BaNiCrF7 (C2)

The starting structure is that of BaCuFeF7 (C2), with Cu replaced by Ni, and Fe replaced by Cr.

VASP relaxed the atoms and the lattice in PBE+U, with PBE PAW potentials (F, Cr_pv, Ni_pv, Ba_sv_GW), a 520 eV cutoff, Gaussian smearing of 0.05 eV, U = 3.7 eV on Cr d, U = 6.2 eV on Ni d and 3×3×5 k-points along the computed cell's own vectors. r2SCAN was run once at that geometry, with no U, from the same starting spins. Its potential for Cr has the 3p shell in the core. The spins are collinear and spin–orbit coupling is left out, so no moment has an orbital part. An atom's moment is the part within a sphere round it, so the atoms' moments needn't add up to the cell's. In a test, such moments on V to Ni lay typically 0.2 to 0.4 μB from measured ordered moments. In a test, a search of spin orders like the one below ended with antiparallel spins for three in four known antiferromagnets, and with parallel ones for seven in eight ferromagnets.

Computing times, on virtual CPUs of a shared server
Method | k-points | Work | Runs | Total CPU time
PBE+U (VASP) | 3×3×5 | 1 cell of 20 atoms, relaxed | 6 | 3.8 h
r2SCAN (VASP) | 3×3×5 | 1 cell of 20 atoms, fixed geometry | 1 | 76 min
A total includes any relaxation, mostly from another method's geometry, and further runs for band edges, spin states, other properties or references, whose cells and meshes can differ.

The PBE+U formation energy is against the pure elements, each relaxed by the same method but with no U on Cr or Ni. It includes the fitted corrections of Wang et al. (2021) that the Materials Project uses: −0.462 eV for each F, −1.999 eV for each Cr and −2.541 eV for each Ni. In a test on known compounds, such values lay typically 0.05 eV per atom from measured enthalpies, and over 0.18 in one case of ten. It doesn't show whether the crystal is stable against other compounds.

Net spin moment of the 20-atom cell: PBE+U gives 0.00 μB, r2SCAN gives 0.00 μB
Formation energy: PBE+U gives −3.213 eV/atom
Volume: PBE+U gives 13.57 Å³ per atom

In PBE+U the state given has antiparallel spins that cancel, and a gap at the computed k-points. Its spins started with sizes of 4 μB on Cr and 3 μB on Ni. The crystal was first relaxed from a start with parallel spins, and two other patterns of signs were then tried at that geometry. The lower lay 4 meV per atom of Cr or Ni below the first state, so it was relaxed in its turn and is the one given. The first had parallel spins, with a net moment of 10.00 μB for this cell. So small a difference leaves the true order open. The relaxation kept the symmetry of the atoms and their starting spins. Any distortions of under 0.02 Å were then averaged out.

The crystal is monoclinic (C2). Its 20-atom cell in extended XYZ format, in Å:
20
Lattice="5.4659 -4.9939 0.1057 5.4659 4.9939 0.1057 -2.6755 0 4.9211" pbc="T T T"
F 6.133 -0.413 1.441
F 2.123 -0.413 3.692
F 3.396 0.452 1.225
F 4.86 0.452 3.908
F 1.421 2.105 2.365
F 6.835 2.105 2.767
F 8.087 -2.216 0.233
F 0.169 -2.216 4.899
F 8.923 0.511 1.344
F -0.666 0.511 3.788
F 0.773 -0.482 1.239
F 7.483 -0.482 3.893
F 4.128 3.067 2.566
F 5.466 -3.08 0.106
Cr 1.703 1.12 0.681
Cr 6.553 1.12 4.452
Ni 7.888 -1.091 1.993
Ni 0.368 -1.091 3.14
Ba 4.128 -1.73 2.566
Ba 5.466 1.772 0.106

Spin moments in μB, in the same order of atoms:
PBE+U: 0.02 −0.02 0.00 0.00 0.02 −0.02 0.02 −0.02 0.02 −0.02 −0.02 0.02 0.00 0.00 2.90 −2.90 1.84 −1.84 0.00 0.00
r2SCAN: 0.04 −0.04 0.02 −0.02 0.04 −0.04 0.03 −0.03 0.02 −0.02 −0.02 0.02 0.00 0.00 2.86 −2.86 1.76 −1.76 0.00 0.00